Crystal record: PbCdSnTe3 (Cm)

The starting structure is that of PbTe (Fm-3m), with 1/3 of the Pb replaced by Sn and 1/3 of the Pb replaced by Cd in one ordered arrangement.

How was it computed?
PBEsol: plane-wave DFT (VASP), gave the structure
PET-OMat-S: machine-learned potential, relaxed for itself

Computing times, on virtual CPUs of a shared server
Method | k-points | One run
PBEsol (VASP) | 6×3×6 | 4.8 min on 2 CPUs
r2SCAN (VASP) | 6×3×6 | 3.8 min on 4 CPUs
PET-OMat-S | n/a | under 1 s on 1 CPU
One run is the wall time to compute the 12-atom cell from scratch, at fixed geometry with those k-points, plus any analysis of its bands, orbitals and charges, which differs between methods.

Where are the atoms?
{"space_group": "Cm (No. 8)", "abc_angstrom": [19.283, 4.434, 8.8], "angles": [90, 103.58, 90], "sites": [["Cd", "2a", 0.1672, 0, 0.0839], ["Cd", "2a", 0.4973, 0, 0.2457], ["Sn", "2a", 0.8361, 0, 0.9211], ["Sn", "2a", 0.1657, 0, 0.581], ["Te", "2a", 0.005, 0, 0.0172], ["Te", "2a", 0.6707, 0, 0.8463], ["Te", "2a", 0.3319, 0, 0.6735], ["Te", "2a", 0.0007, 0, 0.4825], ["Te", "2a", 0.661, 0, 0.3202], ["Te", "2a", 0.3331, 0, 0.1626], ["Pb", "2a", 0.5012, 0, 0.7499], ["Pb", "2a", 0.8304, 0, 0.4161]]}

Cd has 6 Te at 3.02 to 3.11 Å; Sn has 6 Te at 3.08 to 3.20 Å.

What does the calculation predict?
Property | Method and value
Formation energy (eV/atom) | PBEsol gives −0.298, PET-OMat-S gives −0.327
Volume per atom (Å³) | PBEsol gives 30.47, PET-OMat-S gives 32.78
Bulk modulus (GPa) | PET-OMat-S gives 22

It has no band gap in PBEsol.

What is known of its stability?
At 0 K, PET-OMat-S finds no imaginary vibration in a supercell of 24 atoms.